Crystal record: Zn3GaAlN4 (Cc)

The starting structure is that of Mg3Al2N4 (C2/c), with Mg replaced by Zn and half of the Al replaced by Ga in one ordered arrangement.

We optimised the atoms and lattice with plane-wave PBEsol in Quantum ESPRESSO, keeping the symmetry. We then ran the hybrid HSE06@PBE (GPAW) on the result. For comparison we relaxed it with the machine-learned potential PET-OMAD-S+D3(BJ).

Computing times, on virtual CPUs of a shared server
Method | k-points | One run
PBEsol (Quantum ESPRESSO) | 4×4×4 | 5.6 min on 8 CPUs
SCAN (VASP) | 4×4×4 | not given
HSE06@PBE (GPAW) | 2×2×2 | not given
PET-OMAD-S+D3(BJ) | n/a | under 1 s on 1 CPU
One run is the wall time to compute the 18-atom cell from scratch, at fixed geometry with those k-points, plus any analysis of its bands, orbitals and charges, which differs between methods.

The crystal is monoclinic (Cc). Its primitive cell in POSCAR format:
Zn3GaAlN4
1.0
7.1394 -3.2123 -0.5394
7.1394 3.2123 -0.5394
-0.6463 0 5.6009
N Al Zn Ga
8 2 6 2
Direct
0.6956 0.9519 0.628
0.062 0.3023 0.8691
0.3023 0.062 0.3691
0.9519 0.6956 0.128
0.5178 0.7367 0.8365
0.2637 0.4734 0.6657
0.4734 0.2637 0.1657
0.7367 0.5178 0.3365
0.1976 0.4388 0.9561
0.4388 0.1976 0.4561
0.7203 0.9782 0.9759
0.0216 0.281 0.5245
0.281 0.0216 0.0245
0.9782 0.7203 0.4759
0.4008 0.5951 0.7503
0.5951 0.4008 0.2503
0.5579 0.8052 0.544
0.8052 0.5579 0.044

Property | Method and value
Band gap (eV) | PBEsol gives 0.92, HSE06@PBE gives 2.05
Formation energy (eV/atom) | PBEsol gives −0.359, PET-OMAD-S+D3(BJ) gives −0.363
Volume per atom (Å³) | PBEsol gives 14.15, PET-OMAD-S+D3(BJ) gives 13.84
Bulk modulus (GPa) | PET-OMAD-S+D3(BJ) gives 101

In PBEsol the gap is indirect; the valence edge is mainly N p.

At 0 K, PET-OMAD-S+D3(BJ) finds no imaginary vibration in a supercell of 36 atoms.